Relaxed structures: La2ScAlO6

In La2ScAlO6 at 3 GPa, every Al atom was replaced by Co or Bi. Each began in the structure of La2ScAlO6, and the atoms and the lattice relaxed at 3 GPa within its symmetry.

La2ScCoO6 (P4/mmm), at 3 GPa, spin-polarized, relaxed in PBEsol (VASP):
{"group": "P4/mmm", "cell": {"a": 3.91, "c": 7.666}, "sites": [["Co", "1d", 0.5, 0.5, 0.5], ["La", "2g", 0, 0, 0.2606], ["O", "2e", 0, 0.5, 0.5], ["O", "2f", 0, 0.5, 0], ["O", "2h", 0.5, 0.5, 0.2639], ["Sc", "1c", 0.5, 0.5, 0]]}

La2ScBiO6 (P4/mmm), at 3 GPa, relaxed in PBEsol (VASP):
{"group": "P4/mmm", "cell": {"a": 4.179, "c": 8.365}, "sites": [["Bi", "1d", 0.5, 0.5, 0.5], ["La", "2g", 0, 0, 0.2225], ["O", "2e", 0, 0.5, 0.5], ["O", "2f", 0, 0.5, 0], ["O", "2h", 0.5, 0.5, 0.2358], ["Sc", "1c", 0.5, 0.5, 0]]}
